Computed properties of Ta6Cr7 (R-3m)

Ta6Cr7 was built from W6Cr7 (R-3m; itself made from Fe7Mo6 by substitution) by replacing W by Ta.

PBE: plane-wave DFT (our DFT code), gave the structure
MACE-MPA-0: machine-learned potential, relaxed for itself

Computing times, on virtual CPUs of a shared Intel Xeon (Granite Rapids) server
Method | k-points | One run
PBE (our DFT code) | 7×7×7 | 2 min on 1 CPU
TPSS (VASP) | 7×7×7 | not given
MACE-MPA-0 | n/a | under 1 s on 1 CPU
One run is the wall time to compute the 13-atom cell from scratch, at fixed geometry with those k-points, plus any analysis of its bands, orbitals and charges, which differs between methods.

The density of states is a broadened average over interpolated bands, and can be 20% or more from the value at the Fermi level itself. The properties listed below are for a state with no moment on Cr.

Property | PBE | MACE-MPA-0
Formation energy (eV/atom) | −0.084 | −0.072
Volume per atom (Å³) | 14.78 | 14.81
Bulk modulus (GPa) | 229 | 211
Density of states within 0.4 eV of E_F (states/eV per atom) | 0.89 | n/a
Shear modulus (GPa) | 77 | 64
Highest phonon at Γ (cm⁻¹) | 347 | 282

It has no band gap in PBE, and the states at the Fermi level are mainly Cr d and Ta d.

At 0 K, PBE finds no imaginary vibration at the zone centre.

The crystal is trigonal (R-3m). Its primitive cell in fractional coordinates:
a, b, c = 4.907, 4.907, 9.643 Å; α, β, γ = 90°, 104.74°, 120°
Cr 0.1894 0.0947 0.7793
Cr 0.6846 0.5899 0.7793
Cr 0.3154 0.4101 0.2207
Cr 0.3154 0.9053 0.2207
Cr 0 0 0
Cr 0.6846 0.0947 0.7793
Cr 0.8106 0.9053 0.2207
Ta 0.6999 0.3499 0.0498
Ta 0.3344 0.1672 0.5016
Ta 0.0959 0.548 0.6439
Ta 0.3001 0.6501 0.9502
Ta 0.9041 0.452 0.3561
Ta 0.6656 0.8328 0.4984